Crystal record: CuSn2ZnO4 (P4/nmm)

CuSn2ZnO4 was modelled from CdSn2ZnO4 (P4/nmm; itself made from SnO by substitution) by replacing Cd by Cu.

Structure relaxed by PBE+D3(BJ) in a DFT program. Relaxed separately: r2SCAN+D3(BJ).

Computing times, on virtual CPUs of a shared Intel Xeon (Granite Rapids) server
Method | k-points | One run
PBE+D3(BJ) | 7×7×2 | 1.7 min on 2 CPUs
r2SCAN+D3(BJ) | 7×7×2 | 2.3 min on 2 CPUs
One run is the wall time to compute the 16-atom cell from scratch, at fixed geometry with those k-points, plus any analysis of its bands, orbitals and charges, which differs between methods.

A machine-learned potential finds that this structure, once disturbed, distorts and gains at least 58 meV per atom. The density of states is a broadened average over interpolated bands, and can be 20% or more from the value at the Fermi level itself. PBE+D3(BJ) often misses the gap of magnetic compounds like this one. The spins were started parallel, and another order may lie lower.

The crystal is tetragonal (P4/nmm). Its primitive cell in POSCAR format:
CuSn2ZnO4
1.0
3.8478 0 0
0 3.8478 0
0 0 15.7573
O Zn Cu Sn
8 2 2 4
Direct
0.5 0.5 0.6011
0 0 0.6011
0.5 0.5 0.9011
0 0 0.9011
0.5 0.5 0.0989
0 0 0.0989
0.5 0.5 0.3989
0 0 0.3989
0 0.5 0.9377
0.5 0 0.0623
0 0.5 0.4229
0.5 0 0.5771
0 0.5 0.6736
0.5 0 0.8279
0 0.5 0.1721
0.5 0 0.3264

Property | Method and value
Formation energy (eV/atom) | PBE+D3(BJ) gives −1.009, r2SCAN+D3(BJ) gives −1.128
Spin moment per atom (μB) | PBE+D3(BJ) gives 0.04, r2SCAN+D3(BJ) gives 0.04
Volume per atom (Å³) | PBE+D3(BJ) gives 14.58, r2SCAN+D3(BJ) gives 14.27
Density of states within 0.4 eV of E_F (states/eV per atom) | PBE+D3(BJ) gives 0.20, r2SCAN+D3(BJ) gives 0.18

It has no band gap in PBE+D3(BJ), and the states at the Fermi level are mainly Cu d and O p. With 10×10×3 k-points in place of 7×7×2, PBE+D3(BJ) gives a spin moment per atom of 0.00 μB.